Crystal record: Ti2FeIr2CuGa2 (I222)

This crystal was derived from Ti2FeIr2CuGa2 (P-4m2) by rearranging the Cu and Ir atoms into a pattern of space group I222.

How was it computed?
We optimised the atoms and lattice with plane-wave PBEsol in GPAW, keeping the symmetry. We then ran r2SCAN (VASP) on the result. For comparison we relaxed it with the machine-learned potential PET-OMat-S.

Computing times, on virtual CPUs of a shared Intel Xeon server
Method | k-points | One run
PBEsol (GPAW) | 6×6×6 | 4.8 min on 8 CPUs
r2SCAN (VASP) | 6×6×6 | not given
PET-OMat-S | n/a | under 1 s on 1 CPU
One run is the wall time to compute the 16-atom cell from scratch, at fixed geometry with those k-points, plus any analysis of its bands, orbitals and charges, which differs between methods.

The properties listed below are for a state with no moment on Fe. The density of states is a broadened average over interpolated bands, and can be 20% or more from the value at the Fermi level itself.

What does the calculation predict?
Property | Method and value
Formation energy (eV/atom) | PBEsol gives −0.575, PET-OMat-S gives −0.555
Volume per atom (Å³) | PBEsol gives 13.45, PET-OMat-S gives 13.91
Bulk modulus (GPa) | PET-OMat-S gives 184
Density of states within 0.4 eV of E_F (states/eV per atom) | PBEsol gives 0.38, r2SCAN gives 0.31

It has no band gap in PBEsol, and the states at the Fermi level are mainly Fe d, Ir d and Ti d.

What is known of its stability?
At 0 K, PET-OMat-S finds no imaginary vibration in a supercell of 64 atoms. In PBEsol another ordering, of space group P-4m2, lies 5 meV/atom lower.

Where are the atoms?
The crystal is orthorhombic, I222 (No. 23), with a = 5.826 Å, b = 5.877 Å, c = 12.569 Å. Its sites are Ti 8k (0.252, 0.247, 0.3709); Fe 4i (0, 0, 0.2422); Cu 2d (0, 1/2, 0), 2c (0, 0, 1/2); Ir 2b (1/2, 0, 0), 4j (1/2, 0, 0.2446), 2a (0, 0, 0); Ga 8k (0.252, 0.264, 0.1250).